Relaxed structures: InGa5Te6

One point defect at a time was put into InGa5Te6: In-on-Ga antisite (site 2 of 5); Ga vacancy (site 5 of 5). The perfect cell has 36 atoms. Its lattice was held, and the atoms relaxed.

A neutral In-on-Ga antisite (site 2 of 5) in InGa5Te6 (Cm), 36-atom cell, relaxed in PBE+D3(BJ) (GPAW):
36
Lattice="-2.7092 0 10.1061 -8.7082 -6.2021 -0.2306 8.7082 -6.2021 0.2306" pbc="T T T"
Te -6.177 -6.201 0.215
Te 2.532 -4.136 0.445
Te 2.52 -8.269 0.488
Ga 0.83 -10.345 0.843
Ga 0.83 -6.194 0.843
Ga 0.84 -2.067 0.857
In -5.232 -6.189 2.892
In 3.541 -8.269 3.12
In 3.476 -4.148 3.123
Te -3.359 -8.269 3.166
Te -3.328 -4.143 3.195
Te -0.293 -10.432 3.303
Te -0.293 -6.107 3.303
Te 5.38 -6.194 3.426
Te -0.197 -2.067 3.365
Ga -7.509 -6.199 4.104
Ga 1.199 -4.137 4.335
In 1.159 -8.269 4.407
Ga -3.923 -8.269 5.774
Ga -3.937 -4.12 5.797
Ga 4.771 -6.217 6.027
Te -7.818 -6.198 6.73
Te -2.523 -10.341 6.788
Te -2.523 -6.198 6.788
Te -2.514 -2.067 6.817
Ga -6.105 -8.269 6.914
Ga -6.114 -4.126 6.967
Te 0.89 -4.138 6.96
Te 0.854 -8.269 7.165
Ga 2.594 -6.211 7.197
Ga -3.647 -10.325 9.243
Ga -3.647 -6.214 9.243
Ga -3.655 -2.067 9.271
Te -5.379 -8.269 9.495
Te -5.359 -4.148 9.537
Te 3.349 -6.189 9.767

A neutral Ga vacancy (site 5 of 5) in InGa5Te6 (Cm), 36-atom cell, relaxed in PBE+D3(BJ) (GPAW):
35
Lattice="-2.7092 0 10.1061 -8.7082 -6.2021 -0.2306 8.7082 -6.2021 0.2306" pbc="T T T"
Te 2.067 -8.135 0.252
Te -6.141 -6.202 0.27
Te 2.067 -4.269 0.252
Ga 0.796 -10.398 0.84
Ga 0.796 -2.007 0.84
In 3.195 -8.211 2.892
In 3.195 -4.193 2.892
In -5.264 -6.202 2.957
Te -3.499 -8.365 3.19
Te -3.499 -4.04 3.19
Te -0.283 -10.385 3.37
Te 5.145 -6.202 3.355
Te -0.283 -2.019 3.37
Te -0.398 -6.202 3.47
Ga -7.545 -6.202 4.174
Ga 1.009 -8.25 4.348
Ga 1.009 -4.154 4.348
Ga -3.777 -8.252 5.844
Ga -3.777 -4.153 5.844
Ga 4.779 -6.202 5.999
Te -2.179 -6.202 6.684
Te -2.487 -10.392 6.829
Te -7.724 -6.202 6.824
Te -2.487 -2.013 6.829
Te 1.054 -8.38 6.998
Te 1.054 -4.024 6.998
Ga -5.901 -8.162 7.073
Ga 2.61 -6.202 7.137
Ga -5.901 -4.242 7.073
Ga -3.699 -10.428 9.278
Ga -3.699 -1.976 9.278
Ga -2.923 -6.202 9.357
Te -5.041 -8.125 9.629
Te -5.041 -4.28 9.629
Te 3.195 -6.202 9.731
